Relaxed structures from a DFT study of W on Pb's site in Pb2ZrTiO6 (R3m)

They can include metastable forms and reference structures, such as a clean host or a free molecule. Learned potentials proposed many of the starting structures, and made any amorphous part.

A periodic cell (O36Pb11Ti6WZr6, charge +2, atomic moments summing to 1.8 μB), relaxed in r2SCAN:
60
Lattice="5.7339 -6.621 -4.7477 -2.867 8.2762 -4.7477 5.7339 6.621 4.7477" pbc="T T T"
O 4.231 2.362 -7.619
Ti 2.874 1.687 -6.272
O 2.646 3.35 -5.435
O 5.599 -1.642 -5.334
O 4.305 0.889 -5.256
O 7.234 5.932 -5.26
O 4.405 5.689 -5.197
O 1.407 5.915 -5.171
Pb 0.061 3.61 -5.148
Pb 2.869 -1.498 -4.952
Pb 5.846 3.181 -4.847
Zr 5.725 0.003 -3.863
Zr 8.621 4.936 -3.889
Zr 2.869 4.983 -3.929
O 4.235 -0.992 -2.882
O 3.979 3.505 -2.886
O 6.906 4.223 -2.888
O 1.445 8.884 -2.941
O 7.184 8.882 -2.905
O 7.239 -0.938 -2.847
O 5.987 1.715 -2.836
O 3.009 6.624 -2.768
O 8.656 6.615 -2.801
O 4.173 9.101 -2.822
O 1.478 3.96 -2.738
O 3.046 -3.393 -2.647
O 0.708 1.592 -2.633
Pb 5.544 -3.222 -2.54
Pb 8.514 1.447 -2.53
Pb 5.889 6.623 -2.531
Pb 0.016 6.768 -2.468
W 2.581 2.309 -2.038
Ti 2.809 -1.477 -1.599
Ti 8.599 -1.709 -1.467
Ti 5.756 3.289 -1.499
Ti -0.127 3.397 -1.518
Ti 2.951 8.255 -1.482
O 2.688 0.318 -0.94
O 4.187 2.419 -0.66
O 8.466 -0.001 -0.565
O 5.545 4.949 -0.603
O 7.243 7.28 -0.596
O 1.449 7.421 -0.552
O 2.701 9.948 -0.584
O 10.092 2.394 -0.539
O 7.092 2.579 -0.451
O 4.36 12.439 -0.52
O 1.475 2.697 -0.431
O 4.332 7.608 -0.402
Pb 5.762 -0.026 -0.027
Pb 2.977 5.087 -0.026
Zr 8.596 1.648 0.846
Zr 2.857 1.679 0.924
Zr 5.828 6.716 0.885
O 7.219 5.449 1.77
O 4.39 10.537 1.846
O 3.068 3.407 1.94
O 4.257 5.922 1.936
Pb 5.736 3.379 2.247
Pb 5.678 6.577 4.634

A periodic cell (O36Pb11Ti6WZr6), relaxed in r2SCAN:
60
Lattice="5.7339 -6.621 -4.7477 -2.867 8.2762 -4.7477 5.7339 6.621 4.7477" pbc="T T T"
O 4.241 2.385 -7.596
Ti 2.867 1.61 -6.222
O 2.805 3.36 -5.382
O 7.346 5.995 -5.354
O 5.475 -1.672 -5.28
O 4.343 0.898 -5.34
O 1.556 6.026 -5.266
O -1.26 5.861 -5.194
Pb 5.665 3.265 -4.958
O 4.549 5.648 -5.036
Zr 5.898 -0.116 -3.988
Zr 2.821 4.856 -3.85
Zr 8.511 4.958 -3.899
O 5.853 1.724 -3
O 1.485 8.813 -2.981
O 3.155 -3.108 -2.862
O 4.155 -0.375 -2.854
O 6.865 4.269 -2.946
O 7.285 9.129 -2.894
O 4.017 3.469 -2.813
O 1.182 4.2 -2.844
O 8.592 6.708 -2.832
O 4.24 9.107 -2.755
O 7.137 -1.007 -2.672
O 3.137 6.445 -2.598
Pb -0.062 6.691 -2.554
Pb 5.613 -3.505 -2.545
Pb 8.874 1.587 -2.541
Pb 5.699 6.615 -2.529
W 4.037 1.484 -2.043
Ti 2.836 -1.649 -1.555
Ti 5.765 3.222 -1.563
Ti 8.555 -1.713 -1.494
Ti 0.069 3.259 -1.49
Ti 2.898 8.294 -1.525
O 2.93 0.298 -0.81
O 5.487 5.094 -0.663
O 9.99 2.493 -0.564
O 1.467 7.366 -0.592
O 2.676 9.979 -0.63
O 8.66 0.01 -0.516
O 7.168 2.619 -0.451
O 7.166 7.464 -0.53
O 4.19 2.67 -0.378
O 4.274 7.663 -0.399
O 1.321 2.629 -0.345
Pb 3.121 5.004 -0.292
Pb 5.783 -0.15 -0.171
Pb 8.7 4.849 -0.214
Pb 11.333 -0.036 -0.082
Pb 5.629 9.856 -0.022
Zr 8.549 1.643 0.844
Zr 2.817 1.655 0.887
Zr 5.832 6.599 0.868
O 4.177 5.777 1.82
O 4.193 10.577 1.848
O 7.168 5.54 1.903
O 5.672 8.34 1.959
O 3.027 3.28 2.121
Pb 5.564 3.373 2.215

A periodic cell (O36Pb11Ti6WZr6, atomic moments summing to 1.7 μB), relaxed in r2SCAN:
60
Lattice="5.7339 -6.621 -4.7477 -2.867 8.2762 -4.7477 5.7339 6.621 4.7477" pbc="T T T"
O 4.239 2.38 -7.619
Ti 2.876 1.617 -6.239
O 2.834 3.361 -5.395
O 7.33 5.995 -5.356
O 5.495 -1.668 -5.289
O 4.36 0.91 -5.347
O 1.554 5.974 -5.266
O -1.276 5.837 -5.194
O 4.51 5.682 -5.058
Pb 5.657 3.273 -4.967
Pb 2.99 -1.67 -4.886
Pb 2.94 8.007 -4.745
Zr 5.885 -0.09 -3.97
Zr 8.509 4.976 -3.9
Zr 2.817 4.794 -3.84
O 5.915 1.733 -2.968
O 6.838 4.306 -2.965
O 1.465 8.819 -2.964
O 3.135 -3.121 -2.857
O 4.132 -0.466 -2.898
O 1.172 4.19 -2.853
O 7.272 9.122 -2.886
O 4.013 3.437 -2.814
O 3.098 6.531 -2.76
O 8.577 6.712 -2.826
O 4.205 9.107 -2.809
O 7.158 -1.02 -2.723
Pb 5.612 -3.469 -2.536
Pb 8.845 1.609 -2.516
Pb 5.739 6.633 -2.515
Pb -0.037 6.703 -2.548
W 4.049 1.449 -2.039
Ti 5.799 3.255 -1.556
Ti 8.544 -1.704 -1.499
Ti 2.838 -1.65 -1.535
Ti 0.058 3.27 -1.48
Ti 2.883 8.303 -1.51
O 2.928 0.223 -0.788
O 5.504 5.107 -0.669
O 10.013 2.461 -0.558
O 1.474 7.347 -0.618
O 2.687 9.972 -0.616
O 8.617 0.012 -0.522
O 7.194 2.632 -0.481
O 7.192 7.458 -0.519
O 1.337 2.632 -0.358
O 4.241 2.686 -0.35
O 4.277 7.636 -0.446
Pb 3.119 4.971 -0.219
Pb 11.342 -0.009 -0.08
Pb 5.593 9.886 -0.011
Zr 8.554 1.667 0.847
Zr 2.823 1.665 0.858
Zr 5.826 6.614 0.868
O 4.177 5.753 1.808
O 7.148 5.544 1.912
O 5.664 8.347 1.946
O 4.181 10.577 1.853
O 3.006 3.276 2.118
Pb 5.568 3.398 2.209

A periodic cell (O36Pb11Ti6WZr6, charge -2, atomic moments summing to 1.8 μB), relaxed in r2SCAN:
60
Lattice="5.7339 -6.621 -4.7477 -2.867 8.2762 -4.7477 5.7339 6.621 4.7477" pbc="T T T"
O 4.24 2.53 -7.574
Ti 2.841 1.647 -6.222
O 4.344 0.89 -5.37
O 5.546 -1.628 -5.35
O 2.888 3.336 -5.31
O 4.399 5.725 -5.289
O 7.218 5.842 -5.331
O 1.464 5.933 -5.243
Pb 5.616 3.39 -4.887
Zr 5.783 -0.027 -3.958
Zr 2.793 4.919 -3.874
Zr 8.55 4.991 -3.898
O 4.062 -0.79 -2.985
O 5.629 1.814 -2.957
O 4.425 4.188 -2.926
O 8.727 6.746 -2.877
O 1.521 8.947 -2.895
O 7.295 9.078 -2.871
O 7.136 -0.897 -2.778
O 1.28 4.108 -2.821
O 7.079 4.162 -2.796
O 2.995 6.582 -2.67
O 4.284 9.153 -2.655
Pb 6.008 -3.423 -2.557
Pb 8.842 1.691 -2.547
Pb 5.524 6.456 -2.493
Pb -0.067 6.703 -2.483
W 4.009 0.989 -1.847
Ti 8.668 -1.651 -1.562
Ti 2.937 -1.616 -1.58
Ti 5.712 3.241 -1.567
Ti 0.069 3.291 -1.514
Ti 2.866 8.297 -1.496
O 2.598 0.045 -0.579
O 8.675 0.012 -0.593
O 9.898 2.574 -0.575
O 4.098 2.689 -0.604
O 5.561 5.034 -0.575
O 1.428 7.407 -0.557
O 4.372 12.227 -0.574
O 7.043 2.501 -0.462
O 7.207 7.448 -0.514
O 2.773 9.897 -0.496
O 4.278 7.521 -0.448
O 1.222 2.554 -0.329
Pb 8.679 4.784 -0.199
Pb 3.045 5.001 -0.157
Pb 5.961 -0.168 -0.134
Pb 5.575 10.009 -0.12
Pb 0.064 0.074 -0.047
Zr 2.944 1.641 0.823
Zr 8.609 1.607 0.879
Zr 5.833 6.648 0.862
O 4.164 5.771 1.825
O 4.299 10.632 1.834
O 2.824 3.393 1.903
O 8.631 3.397 1.855
O 7.091 5.558 1.943
O 5.596 8.318 2.012
Pb 5.94 3.377 2.255

A periodic cell (O36Pb11Ti6WZr6, charge -4), relaxed in r2SCAN:
60
Lattice="5.7339 -6.621 -4.7477 -2.867 8.2762 -4.7477 5.7339 6.621 4.7477" pbc="T T T"
O 4.239 2.539 -7.604
Ti 2.859 1.624 -6.249
O 4.372 0.897 -5.404
O 5.575 -1.629 -5.319
O 2.979 3.325 -5.306
O 4.379 5.776 -5.297
O 7.211 5.798 -5.318
O 1.351 5.728 -5.241
Pb 5.593 3.311 -4.953
Zr 5.767 -0.036 -3.85
Zr 2.817 4.967 -3.892
Zr 8.543 4.973 -3.866
O 3.963 -0.756 -3.066
O 5.515 1.884 -3.061
O 4.468 4.265 -2.948
O 8.668 6.762 -2.876
O 7.302 9.147 -2.856
O 7.243 -0.898 -2.827
O 1.354 4.072 -2.784
O 1.482 8.99 -2.756
O 7.104 4.154 -2.74
O 2.947 6.6 -2.672
Pb 6.008 -3.533 -2.631
Pb 8.907 1.659 -2.551
Pb 5.55 6.365 -2.504
O 4.326 9.2 -2.492
Pb 0.04 6.69 -2.387
W 4.042 0.945 -1.806
Ti 8.658 -1.687 -1.572
Ti 2.983 -1.575 -1.596
Ti 5.684 3.175 -1.569
Ti 0.088 3.311 -1.521
Ti 2.876 8.326 -1.46
O 3.97 2.763 -0.719
O 8.786 0.015 -0.625
O 2.5 0.063 -0.619
O 9.878 2.604 -0.565
O 5.562 5.025 -0.565
O 4.328 12.219 -0.571
O 1.416 7.393 -0.516
O 7.223 7.475 -0.498
O 7.065 2.556 -0.423
O 4.234 7.455 -0.394
O 2.753 9.853 -0.384
Pb 5.926 -0.02 -0.26
O 1.183 2.538 -0.291
Pb 8.655 4.705 -0.232
Pb 3.026 5.051 -0.151
Pb 5.632 10.196 -0.237
Pb 0.066 0.067 -0.095
Zr 3.014 1.609 0.768
Zr 5.837 6.664 0.839
Zr 8.553 1.559 0.875
O 8.623 3.38 1.831
O 4.224 5.71 1.829
O 4.353 10.664 1.846
O 2.83 3.367 1.9
O 7.061 5.539 1.948
O 5.587 8.272 2.081
Pb 5.92 3.475 2.243

A periodic cell (O36Pb11Ti6WZr6, charge -3, atomic moments summing to 0.9 μB), relaxed in r2SCAN:
60
Lattice="5.7339 -6.621 -4.7477 -2.867 8.2762 -4.7477 5.7339 6.621 4.7477" pbc="T T T"
O 3.007 0.132 -7.622
O 4.249 2.555 -7.59
Ti 2.838 1.641 -6.237
O 5.532 -1.628 -5.355
O 4.38 0.931 -5.399
O 2.933 3.324 -5.304
O 4.412 5.722 -5.289
O 7.229 5.845 -5.325
O 1.463 5.863 -5.253
Pb 5.6 3.335 -4.892
Zr 5.76 -0.04 -3.935
Zr 2.794 4.927 -3.88
Zr 8.538 4.979 -3.879
O 3.957 -0.719 -3.094
O 5.608 1.794 -2.961
O 4.458 4.196 -2.954
O 1.532 8.958 -2.875
O 7.31 9.099 -2.864
O 7.126 -0.91 -2.772
O 1.32 4.091 -2.793
O 7.099 4.148 -2.753
Pb 6.009 -3.459 -2.572
O 3.006 6.57 -2.649
O 4.311 9.173 -2.597
Pb 8.865 1.635 -2.547
Pb 5.52 6.396 -2.496
Pb -0.057 6.689 -2.461
W 4.031 0.968 -1.83
Ti 8.664 -1.668 -1.554
Ti 2.994 -1.578 -1.607
Ti 5.685 3.184 -1.545
Ti 0.072 3.289 -1.527
Ti 2.866 8.299 -1.49
O 3.966 2.76 -0.687
O 8.681 0.016 -0.593
O 2.608 0.066 -0.564
O 9.881 2.584 -0.583
O 4.383 12.223 -0.558
O 5.534 5.025 -0.55
O 1.432 7.401 -0.543
O 7.233 7.443 -0.498
O 2.775 9.889 -0.461
O 7.036 2.501 -0.418
O 4.277 7.528 -0.427
O 1.186 2.547 -0.299
Pb 5.925 -0.127 -0.204
Pb 8.667 4.737 -0.244
Pb 3.022 5.025 -0.161
Pb 5.561 10.078 -0.179
Pb 0.098 0.077 -0.07
Zr 2.978 1.655 0.804
Zr 8.596 1.594 0.882
Zr 5.832 6.65 0.855
O 8.656 3.405 1.835
O 4.145 5.797 1.827
O 4.331 10.647 1.829
O 2.841 3.403 1.906
O 7.051 5.561 1.989
O 5.592 8.303 2.04
Pb 5.966 3.421 2.267

A periodic cell (O36Pb11Ti6WZr6, charge -1, atomic moments summing to 0.9 μB), relaxed in r2SCAN:
60
Lattice="5.7339 -6.621 -4.7477 -2.867 8.2762 -4.7477 5.7339 6.621 4.7477" pbc="T T T"
O 4.269 2.376 -7.6
Ti 2.87 1.615 -6.234
O 4.345 0.886 -5.355
O 2.831 3.357 -5.379
O 7.356 5.999 -5.36
O 5.504 -1.659 -5.291
O 1.572 6.003 -5.268
O -1.26 5.817 -5.204
O 4.577 5.649 -5.011
Pb 2.992 -1.732 -4.897
Pb 5.646 3.269 -4.932
Zr 5.873 -0.087 -3.964
Zr 8.525 4.965 -3.902
Zr 2.846 4.866 -3.84
O 5.895 1.751 -3.012
O 1.509 8.822 -3.003
O 3.155 -3.131 -2.865
O 4.1 -0.474 -2.909
O 6.882 4.288 -2.939
O 7.308 9.139 -2.896
O 4.053 3.487 -2.811
O 1.203 4.186 -2.844
O 8.593 6.714 -2.841
O 7.118 -0.992 -2.653
O 4.263 9.12 -2.723
O 3.159 6.428 -2.558
Pb 5.611 -3.5 -2.545
Pb 8.884 1.597 -2.535
Pb 5.709 6.594 -2.55
Pb -0.046 6.725 -2.546
W 4.082 1.403 -2.015
Ti 2.839 -1.648 -1.552
Ti 5.756 3.217 -1.565
Ti 8.564 -1.719 -1.513
Ti 0.072 3.27 -1.485
Ti 2.903 8.297 -1.517
O 2.867 0.233 -0.823
O 5.485 5.117 -0.671
O 9.992 2.505 -0.564
O 1.45 7.378 -0.609
O 2.672 9.979 -0.621
O 8.688 0.014 -0.524
O 7.176 7.47 -0.524
O 7.164 2.605 -0.441
O 4.177 2.74 -0.372
O 4.258 7.683 -0.366
O 1.309 2.625 -0.324
Pb 3.111 4.986 -0.323
Pb 5.806 -0.123 -0.206
Pb 11.351 -0.023 -0.085
Pb 5.64 9.872 -0.018
Zr 8.554 1.642 0.848
Zr 2.84 1.665 0.86
Zr 5.812 6.603 0.864
O 4.165 5.762 1.819
O 4.21 10.574 1.843
O 7.127 5.507 1.899
O 5.678 8.332 1.978
O 3 3.277 2.129
Pb 5.579 3.375 2.211

A periodic cell (O36Pb11Ti6WZr6, charge +1, atomic moments summing to 0.9 μB), relaxed in r2SCAN:
60
Lattice="5.7339 -6.621 -4.7477 -2.867 8.2762 -4.7477 5.7339 6.621 4.7477" pbc="T T T"
O 4.24 2.371 -7.613
Ti 2.87 1.616 -6.225
O 2.818 3.374 -5.41
O 5.475 -1.679 -5.261
O 4.343 0.922 -5.315
O 1.552 6.006 -5.251
O 7.329 5.983 -5.346
O -1.267 5.881 -5.188
O 4.51 5.676 -5.058
Pb 3.009 -1.735 -4.956
Pb 5.681 3.265 -4.999
Pb 2.93 8.03 -4.754
Zr 5.906 -0.116 -3.984
Zr 2.763 4.832 -3.885
Zr 8.502 4.964 -3.886
O 6.822 4.273 -2.959
O 1.466 8.818 -2.951
O 3.154 -3.097 -2.854
O 5.865 1.719 -2.948
O 1.144 4.217 -2.852
O 7.28 9.124 -2.891
O 4.179 -0.355 -2.837
O 3.894 3.359 -2.834
O 3.097 6.527 -2.754
O 8.576 6.7 -2.813
O 4.22 9.101 -2.792
O 7.183 -1.017 -2.725
Pb 5.623 -3.49 -2.567
Pb -0.062 6.688 -2.558
Pb 8.864 1.577 -2.525
Pb 5.719 6.632 -2.518
W 4.022 1.537 -2.078
Ti 2.834 -1.636 -1.555
Ti 8.544 -1.707 -1.482
Ti 5.821 3.244 -1.536
Ti 0.067 3.257 -1.495
Ti 2.887 8.297 -1.514
O 2.986 0.305 -0.803
O 5.507 5.07 -0.666
O 10.003 2.481 -0.555
O 1.473 7.358 -0.595
O 2.69 9.973 -0.618
O 8.631 0.007 -0.51
O 7.185 2.621 -0.473
O 7.167 7.476 -0.528
O 1.36 2.629 -0.386
O 4.258 2.625 -0.372
O 4.27 7.613 -0.439
Pb 3.126 5 -0.202
Pb 11.334 -0.045 -0.087
Pb 5.585 9.861 -0.028
Zr 2.815 1.653 0.882
Zr 8.568 1.654 0.856
Zr 5.851 6.606 0.865
O 4.2 5.763 1.817
O 7.192 5.576 1.919
O 5.663 8.347 1.943
O 4.173 10.58 1.867
O 3.031 3.28 2.11
Pb 5.567 3.389 2.228

A periodic cell (O36Pb11Ti6WZr6, charge +1, atomic moments summing to 2.7 μB), relaxed in r2SCAN:
60
Lattice="5.7339 -6.621 -4.7477 -2.867 8.2762 -4.7477 5.7339 6.621 4.7477" pbc="T T T"
O 4.225 2.402 -7.617
Ti 2.881 1.614 -6.239
O 4.375 0.917 -5.351
O 2.835 3.351 -5.385
O 7.316 5.975 -5.356
O 5.499 -1.674 -5.277
O 1.537 5.964 -5.272
O 4.497 5.661 -5.097
Pb 2.998 -1.611 -4.893
Pb 5.612 3.253 -4.945
Pb 2.928 8.013 -4.741
Zr 5.907 -0.105 -3.982
Zr 8.516 4.984 -3.894
Zr 2.818 4.798 -3.831
O 3.126 -3.123 -2.857
O 4.112 -0.456 -2.923
O 5.834 1.689 -2.875
O 6.85 4.268 -2.935
O 1.453 8.811 -2.942
O 7.238 9.091 -2.88
O 7.172 -1.044 -2.753
O 4.047 3.449 -2.809
O 1.175 4.198 -2.845
O 3.089 6.548 -2.793
O 8.597 6.708 -2.827
O 4.204 9.101 -2.831
Pb -0.027 6.69 -2.553
Pb 5.627 -3.447 -2.51
Pb 8.845 1.625 -2.521
Pb 5.707 6.737 -2.498
W 3.952 1.416 -2.089
Ti 2.824 -1.674 -1.54
Ti 8.55 -1.69 -1.478
Ti 0.067 3.263 -1.477
Ti 5.835 3.372 -1.542
Ti 2.888 8.315 -1.508
O 2.903 0.223 -0.802
O 5.528 5.058 -0.652
O 10.022 2.43 -0.563
O 1.5 7.346 -0.578
O 2.717 9.963 -0.61
O 8.586 0.003 -0.522
O 7.187 2.672 -0.512
O 7.21 7.423 -0.524
O 4.317 7.611 -0.493
O 4.451 12.432 -0.45
O 1.353 2.633 -0.365
O 4.292 2.579 -0.422
Pb 11.342 0.012 -0.077
Pb 3.087 4.949 -0.148
Pb 5.597 9.918 -0.015
Zr 8.562 1.689 0.841
Zr 2.824 1.66 0.875
Zr 5.832 6.636 0.885
O 4.185 5.783 1.813
O 7.149 5.543 1.915
O 5.675 8.357 1.944
O 4.183 10.581 1.858
O 3.04 3.307 2.044
Pb 5.578 3.401 2.226

A periodic cell (O36Pb11Ti6WZr6, charge +3, atomic moments summing to 0.9 μB), relaxed in r2SCAN:
60
Lattice="5.7339 -6.621 -4.7477 -2.867 8.2762 -4.7477 5.7339 6.621 4.7477" pbc="T T T"
O 4.235 2.297 -7.62
Ti 2.928 1.684 -6.271
O 2.686 3.345 -5.378
O 5.681 -1.691 -5.278
O 4.225 0.763 -5.257
O 4.299 5.879 -5.201
O 7.189 5.957 -5.183
Pb 3.136 -1.509 -5.131
O 1.363 6.011 -5.052
Pb 0.23 3.121 -5.017
Pb 5.942 3.175 -4.793
Zr 2.895 5.056 -3.986
Zr 8.704 4.956 -3.922
Zr 5.7 0.049 -3.799
O 1.455 8.883 -2.961
O 2.666 1.102 -2.947
O 7.205 8.862 -2.924
O 4.284 -1.183 -2.822
O 7.208 -0.97 -2.839
O 1.453 3.878 -2.764
O 7.002 4.139 -2.795
O 4.213 8.92 -2.801
Pb 8.851 1.569 -2.699
O 5.832 1.73 -2.741
O 4.125 3.839 -2.715
O 8.497 6.584 -2.703
Pb 5.845 -3.102 -2.647
O 2.803 6.548 -2.62
Pb 5.958 6.602 -2.539
Pb 0.179 6.663 -2.464
O 5.819 11.292 -2.414
W 2.776 2.548 -2.037
Ti 2.903 -1.988 -1.659
Ti 8.639 -1.613 -1.481
Ti -0.107 3.3 -1.502
Ti 5.875 3.335 -1.483
Ti 2.932 8.271 -1.537
O 8.558 0.063 -0.6
O 4.136 2.337 -0.591
O 7.029 7.507 -0.581
O 1.482 2.429 -0.511
O 5.588 4.956 -0.496
O 1.329 7.501 -0.492
O 2.694 9.931 -0.532
O 10.022 2.577 -0.36
O 4.332 12.549 -0.39
O 7.005 2.525 -0.28
O 4.143 7.47 -0.321
Pb 5.82 0.084 -0.131
Pb 3.059 5.339 -0.15
Pb 2.804 14.776 -0.062
Zr 8.62 1.59 0.816
Zr 5.976 6.61 0.965
Zr 2.858 1.759 1.054
O 7.208 5.368 1.95
O 4.257 5.718 1.919
O 4.294 10.648 2.037
O 2.923 3.321 2.144
O 5.543 8.262 2.079
Pb 5.693 3.449 2.205

A periodic cell (O36Pb11Ti6WZr6, charge +4), relaxed in r2SCAN:
60
Lattice="5.7339 -6.621 -4.7477 -2.867 8.2762 -4.7477 5.7339 6.621 4.7477" pbc="T T T"
O 4.07 2.57 -7.814
Ti 3.105 1.739 -6.47
Ti -0.053 6.367 -6.098
O 4.545 1.014 -5.506
O 2.862 3.367 -5.361
O 7.147 5.813 -5.29
O 1.523 5.93 -5.291
O 5.843 -1.778 -5.168
O 4.357 5.797 -5.192
Pb 0.331 3.115 -5.074
O 4.665 -4.283 -4.989
Pb 5.851 3.334 -4.951
O 1.764 1.07 -4.331
Zr 5.704 0.1 -3.981
Zr 8.592 4.969 -3.907
Zr 2.9 4.844 -3.846
O 3.845 0.259 -2.926
O 6.028 1.837 -2.878
O 1.2 4.174 -2.913
O 2.894 6.712 -2.87
O 4.101 9.258 -2.866
O 2.931 -3.084 -2.846
O 7.062 -0.857 -2.756
O 7.068 4.248 -2.819
O 1.368 8.978 -2.796
O 4.383 4.102 -2.678
Pb 5.751 6.461 -2.712
O 8.518 6.674 -2.686
Pb 5.864 -3.314 -2.571
Pb 0.242 6.64 -2.591
O 7.042 8.947 -2.567
W 2.182 0.865 -2.474
Pb 8.425 1.613 -2.547
Ti -0.116 3.336 -1.625
Ti 5.72 3.268 -1.574
Ti 8.559 -1.682 -1.515
Ti 2.918 8.3 -1.532
O 2.122 2.271 -1.248
O 2.718 -0.06 -0.641
O 7.456 2.664 -0.607
O 4.437 7.585 -0.589
O 8.603 -0.012 -0.495
Pb 8.431 4.853 -0.457
O 5.98 5.05 -0.51
O 1.563 7.307 -0.505
O 2.691 9.876 -0.504
Pb 11.193 0 -0.251
O 4.482 12.16 -0.333
O 4.689 2.483 -0.236
Pb 2.628 4.964 -0.159
Pb 5.854 -0.158 -0.137
Zr 2.979 1.628 0.703
Zr 5.495 6.537 0.781
Zr 8.666 1.704 0.885
O 2.679 3.349 1.798
O 4.078 5.709 1.849
Pb 5.682 3.104 2.064
O 7.065 5.797 2.208
O 5.862 8.108 2.241
O 4.163 10.543 2.196

A periodic cell (O36Pb11Ti6WZr6, charge +3, atomic moments summing to 0.9 μB), relaxed in r2SCAN:
60
Lattice="5.7339 -6.621 -4.7477 -2.867 8.2762 -4.7477 5.7339 6.621 4.7477" pbc="T T T"
O 4.102 2.592 -7.697
Ti 2.952 1.611 -6.265
O 4.509 0.901 -5.523
O 2.788 3.276 -5.26
O 4.336 5.726 -5.272
O 7.144 5.794 -5.277
O 1.492 5.891 -5.303
O 5.77 -1.773 -5.131
Pb 0.311 3.153 -4.851
Pb 5.854 3.415 -4.881
Pb 8.44 8.277 -4.743
Zr 5.748 0.175 -3.963
Zr 8.676 4.894 -3.878
Zr 2.953 4.897 -3.804
O 3.792 0.699 -3.014
O 3.055 -3.048 -2.931
O 0.519 1.63 -2.934
O 6.143 1.866 -2.909
O 8.682 6.701 -2.916
O 2.937 6.752 -2.877
O 7.079 -0.871 -2.803
O 1.29 4.267 -2.832
O 1.399 8.976 -2.766
O 7.15 8.954 -2.808
O 4.132 9.261 -2.828
O 4.42 4.058 -2.721
O 7.135 4.322 -2.722
Pb 5.954 6.605 -2.604
Pb 0.201 6.692 -2.586
Pb 5.881 -3.385 -2.463
Pb 8.552 1.615 -2.489
W 2.253 0.936 -2.175
Ti 8.602 -1.652 -1.479
Ti 5.688 3.233 -1.532
Ti -0.009 3.391 -1.504
Ti 2.944 8.27 -1.528
Ti 2.813 -1.944 -1.423
O 1.711 2.341 -0.85
O 2.746 -0.075 -0.569
O 7.394 2.601 -0.591
O 7.291 7.301 -0.598
O 8.503 -0.031 -0.466
O 10.285 2.301 -0.48
Pb 8.38 4.865 -0.463
O 1.527 7.272 -0.54
O 4.362 7.525 -0.519
O 2.66 9.861 -0.498
O 4.405 12.094 -0.541
O 4.574 2.355 -0.365
O 5.877 4.865 -0.402
Pb 5.859 -0.073 -0.088
Pb 2.678 5.01 -0.066
Zr 5.621 6.503 0.753
Zr 2.908 1.66 0.852
Zr 8.639 1.72 0.866
O 2.826 3.4 1.872
O 4.142 5.803 1.91
O 4.335 10.524 2.025
O 7.217 5.829 2.095
Pb 5.607 3.132 2.18

A periodic cell (O36Pb11Ti6WZr6, charge +3, atomic moments summing to 0.9 μB), relaxed in r2SCAN:
60
Lattice="5.7339 -6.621 -4.7477 -2.867 8.2762 -4.7477 5.7339 6.621 4.7477" pbc="T T T"
O 4.262 2.246 -7.656
Ti 2.807 1.711 -6.207
O 3.025 3.408 -5.44
O 5.875 -1.679 -5.3
O 4.176 0.716 -5.268
O 7.001 5.712 -5.177
O 4.15 5.914 -5.238
O 1.246 5.76 -5.082
Pb 5.821 3.311 -4.79
Pb 8.487 8.122 -4.698
Zr 2.99 4.898 -3.895
Zr 8.646 4.913 -3.87
Zr 5.573 0.011 -3.819
O 1.623 -0.364 -2.893
O 2.391 2.978 -2.94
O -1.114 4.168 -2.918
O 4.651 4.343 -2.874
O 4.25 -1.085 -2.786
O 7.217 -0.767 -2.824
O 5.679 1.755 -2.796
O 7.285 3.939 -2.787
O 8.411 6.665 -2.805
O 1.489 9.031 -2.838
O 4.218 8.953 -2.794
O 7.216 9.18 -2.814
O 2.732 6.56 -2.688
Pb 5.83 6.571 -2.578
Pb 5.81 -3.301 -2.502
Pb 8.24 1.624 -2.511
Pb -0.092 6.757 -2.464
W 1.904 1.472 -2.131
Ti 2.909 -1.725 -1.46
Ti 8.591 -1.637 -1.462
Ti 5.598 3.277 -1.468
Ti 2.771 8.169 -1.529
Ti -0.327 3.362 -1.405
O 2.802 0.261 -0.788
O 2.964 9.979 -0.597
O 8.557 -0.025 -0.469
O 6.989 2.332 -0.49
O 1.258 2.386 -0.526
O 9.78 2.731 -0.469
O 5.893 4.989 -0.472
O 1.355 7.555 -0.469
O 7.061 7.638 -0.523
O 4.16 12.678 -0.533
O 4.2 2.699 -0.448
O 4.224 7.542 -0.401
Pb 5.541 9.728 -0.415
Pb 5.824 -0.025 -0.107
Pb 8.447 5.126 -0.103
Pb 2.668 4.946 -0.011
Zr 5.545 6.552 0.796
Zr 2.881 1.654 0.906
Zr 8.508 1.676 0.897
O 2.605 3.382 1.94
O 8.278 3.433 2.021
O 4.229 5.616 1.982
O 5.761 8.309 2.109
Pb 5.726 3.259 2.303
